Computed properties of Ag2SnTe3 (Cmc21)

Ag2SnTe3 was built from Ag2SiTe3 (Cmc21) by replacing Si by Sn.

The geometry is from r2SCAN (our DFT code, 500 eV cutoff) under symmetry constraints. Single-point runs followed with the hybrid HSE06 (our DFT code).

Computing times, on virtual CPUs of a shared AMD EPYC server
Method | k-points | One run
r2SCAN (our DFT code) | 4×4×4 | 79 s on 2 CPUs
mTASK (VASP) | 4×4×4 | not given
r2SCANh (VASP) | 2×2×2 | not given
HSE06 (our DFT code) | 2×2×2 | 44 s on 2 CPUs
One run is the wall time to compute the 12-atom cell from scratch, at fixed geometry with those k-points, plus any analysis of its bands, orbitals and charges, which differs between methods.

Spin-orbit coupling is left out of the properties listed below, though the crystal holds Te. For the thermal conductivity, force constants were fitted to randomly displaced supercells, with k-meshes of their own, for the phonons' Boltzmann equation with three-phonon, four-phonon and isotope scattering. The crystal is perfect, ordered and at its 0 K volume, and conduction and scattering by electrons are left out. With r2SCAN or PBEsol, half of about 90 measured crystals came within a fifth and nine in ten within a factor of 2, not counting the softest and most anharmonic, for which no value is given. Heat that tunnels between modes is added, by Wigner's formula. Where a gap was too narrow for Born charges, long-range dipole forces are left out, which in tests changed a value by up to about 10%. A learned potential lacks long-range dipole forces, and is typically 10 to 25% from DFT.

The crystal is orthorhombic (Cmc21). Its primitive cell in POSCAR format:
Ag2SnTe3
1.0
6.824 -3.9403 0
6.824 3.9403 0
0 0 7.5131
Sn Ag Te
2 4 6
Direct
0.6707 0.3293 0.4769
0.3293 0.6707 0.9769
0.0039 0.3279 0.9997
0.9961 0.6721 0.4997
0.6721 0.9961 0.9997
0.3279 0.0039 0.4997
0.6717 0.3283 0.8599
0.3283 0.6717 0.3599
0.9989 0.338 0.3696
0.0011 0.662 0.8696
0.662 0.0011 0.3696
0.338 0.9989 0.8696

Property | r2SCAN | HSE06
Band gap (eV) | 0.24 | 0.62
Formation energy (eV/atom) | −0.155 | n/a
Volume per atom (Å³) | 33.67 | n/a
Mean lattice thermal conductivity at 300 K (W/(m K)) | 0.905 | n/a

The r2SCAN gap is so narrow that the bands may be crossed or inverted.

At 0 K, r2SCAN finds no imaginary vibration at the zone centre.